Relaxed structures: InVO4

In InVO4, every In atom was replaced by Al, Sc or Y. Each began in the structure of InVO4, and the atoms and the lattice relaxed within its symmetry.

InVO4 (P2/c), relaxed in PBEsol (our DFT code):
{"group": "P2/c", "cell": {"a": 4.734, "b": 5.632, "c": 4.931, "beta": 92.09}, "sites": [["In", "2e", 0, 0.2001, 0.75], ["O", "4g", 0.2508, 0.1237, 0.1123], ["O", "4g", 0.2909, 0.4043, 0.546], ["V", "2f", 0.5, 0.3202, 0.25]]}

InVO4 (P2/c), relaxed in LDA (SIESTA):
{"group": "P2/c", "cell": {"a": 4.712, "b": 5.584, "c": 4.906, "beta": 92.31}, "sites": [["In", "2e", 0, 0.2016, 0.75], ["O", "4g", 0.2505, 0.1212, 0.1132], ["O", "4g", 0.2906, 0.4071, 0.5458], ["V", "2f", 0.5, 0.3209, 0.25]]}

AlVO4 (P2/c), relaxed in LDA (SIESTA):
{"group": "P2/c", "cell": {"a": 4.304, "b": 5.308, "c": 4.674, "beta": 90.09}, "sites": [["Al", "2e", 0, 0.1613, 0.75], ["O", "4g", 0.2327, 0.1194, 0.0886], ["O", "4g", 0.271, 0.3829, 0.5749], ["V", "2f", 0.5, 0.3268, 0.25]]}

ScVO4 (P2/c), unstable to distortion according to a learned potential, relaxed in LDA (SIESTA):
{"group": "P2/c", "cell": {"a": 4.726, "b": 5.091, "c": 4.912, "beta": 98.19}, "sites": [["O", "4g", 0.2461, 0.0866, 0.1069], ["O", "4g", 0.2628, 0.4294, 0.494], ["Sc", "2e", 0, 0.2467, 0.75], ["V", "2f", 0.5, 0.305, 0.25]]}

YVO4 (P4/nbm), relaxed in PBEsol (our DFT code):
{"group": "P4/nbm", "origin": 2, "cell": {"a": 5.405, "c": 4.719}, "sites": [["O", "8m", 0.0783, 0.5783, 0.2608], ["V", "2d", 0.25, 0.75, 0.5], ["Y", "2a", 0.25, 0.25, 0]]}

YVO4 (started in P4/nbm), relaxed in LDA (SIESTA):
{"group": "P2/c", "cell": {"a": 4.698, "b": 5.346, "c": 5.347, "beta": 90.0}, "sites": [["O", "4g", 0.2602, 0.0766, 0.4235], ["O", "4g", 0.2602, 0.4236, 0.0765], ["V", "2f", 0.5, 0.2501, 0.25], ["Y", "2e", 0, 0.25, 0.75]]}

YVO4 (P2/c), held on the lattice of InVO4, relaxed in PBEsol (our DFT code):
{"group": "P2/c", "cell": {"a": 4.734, "b": 5.632, "c": 4.931, "beta": 92.09}, "sites": [["O", "4g", 0.2601, 0.4323, 0.459], ["O", "4g", 0.2671, 0.0968, 0.0916], ["V", "2f", 0.5, 0.2877, 0.25], ["Y", "2e", 0, 0.2452, 0.75]]}

YVO4 (P2/c), held on the lattice of InVO4, relaxed in r2SCAN (our DFT code):
{"group": "P2/c", "cell": {"a": 4.737, "b": 5.632, "c": 4.942, "beta": 92.14}, "sites": [["O", "4g", 0.2605, 0.4294, 0.4536], ["O", "4g", 0.2677, 0.0943, 0.0888], ["V", "2f", 0.5, 0.2824, 0.25], ["Y", "2e", 0, 0.2461, 0.75]]}

YVO4 (P2/c), held on the lattice of InVO4, relaxed in LDA (SIESTA):
{"group": "P2/c", "cell": {"a": 4.712, "b": 5.584, "c": 4.906, "beta": 92.3}, "sites": [["O", "4g", 0.2606, 0.438, 0.4681], ["O", "4g", 0.2653, 0.0982, 0.0988], ["V", "2f", 0.5, 0.2965, 0.25], ["Y", "2e", 0, 0.2417, 0.75]]}
